Crystal record: Rb5Fe2MnO6 (I-42d)

The starting structure is that of Rb5Fe3O6 (I-42d), with the Fe on one of its sites replaced by Mn.

VASP relaxed the atoms and the lattice in PBE+U, with PBE PAW potentials (O, Mn_pv, Fe_pv, Rb_sv), a 520 eV cutoff, Gaussian smearing of 0.05 eV, U = 3.9 eV on Mn d, U = 5.3 eV on Fe d and 4×4×4 k-points along the computed cell's own vectors. r2SCAN was run once at that geometry, with no U, from the same starting spins. The spins are collinear and spin–orbit coupling is left out, so no moment has an orbital part. An atom's moment is the part within a sphere round it, so the atoms' moments needn't add up to the cell's. In a test, such moments on V to Ni lay typically 0.2 to 0.4 μB from measured ordered moments. In a test, a search of spin orders like the one below ended with antiparallel spins for three in four known antiferromagnets, and with parallel ones for seven in eight ferromagnets.

Computing times, on virtual CPUs of a shared server
Method | k-points | Work | Runs | Total CPU time
PBE+U (VASP) | 4×4×4 | 1 cell of 28 atoms, relaxed | 6 | 19 h
r2SCAN (VASP) | 4×4×4 | 1 cell of 28 atoms, fixed geometry | 1 | 3.7 h
A total includes any relaxation, mostly from another method's geometry, and further runs for band edges, spin states, other properties or references, whose cells and meshes can differ.

In a metal, r2SCAN tends to overstate moments. The PBE+U formation energy is against the pure elements, each relaxed by the same method but with no U on Mn or Fe. It includes the fitted corrections of Wang et al. (2021) that the Materials Project uses: −0.687 eV for each O, −1.668 eV for each Mn and −2.256 eV for each Fe. In a test on known compounds, such values lay typically 0.05 eV per atom from measured enthalpies, and over 0.18 in one case of ten. It doesn't show whether the crystal is stable against other compounds.

The crystal is tetragonal, I-42d (No. 122), with a = 8.809 Å, c = 15.162 Å. These and the sites are of the conventional cell, and the computed one has 28 atoms.

Element | Site | Position | Spin moment in PBE+U (μB) | Spin moment in r2SCAN (μB)
O | 16e | 0.0720, 0.1652, 0.4187 | 0.02 | 0.12
O | 8d | 0.0306, 3/4, 0.1250 | 0.04 | 0.15
Mn | 4b | 0, 0, 1/2 | 4.33 | 4.18
Fe | 8d | 1/4, 0.2587, 0.3750 | 3.56 | 3.34
Rb | 4a | 0, 0, 0 | 0.00 | −0.01
Rb | 8c | 0, 0, 0.2441 | 0.00 | 0.00
Rb | 8d | 0.2823, 1/4, 0.1250 | 0.00 | 0.00

Property | Method and value
Net spin moment of the 28-atom cell | PBE+U gives 24.00 μB, r2SCAN gives 24.00 μB
Formation energy | PBE+U gives −1.555 eV/atom
Volume | PBE+U gives 21.01 Å³ per atom

In PBE+U the state given has parallel spins, and no gap or one of under 0.1 eV. Its spins started with sizes of 5 μB on Mn and 5 μB on Fe. The crystal was first relaxed from a start with parallel spins, and two other patterns of signs were then tried at that geometry. The first state is the one given. The nearest other had antiparallel spins that don't cancel, with a net moment of 16.00 μB for this cell, and lay 13 meV per atom of Fe or Mn above it. An order that wasn't tried may lie lower. The relaxation kept the symmetry of the atoms and their starting spins. Any distortions of under 0.02 Å were then averaged out.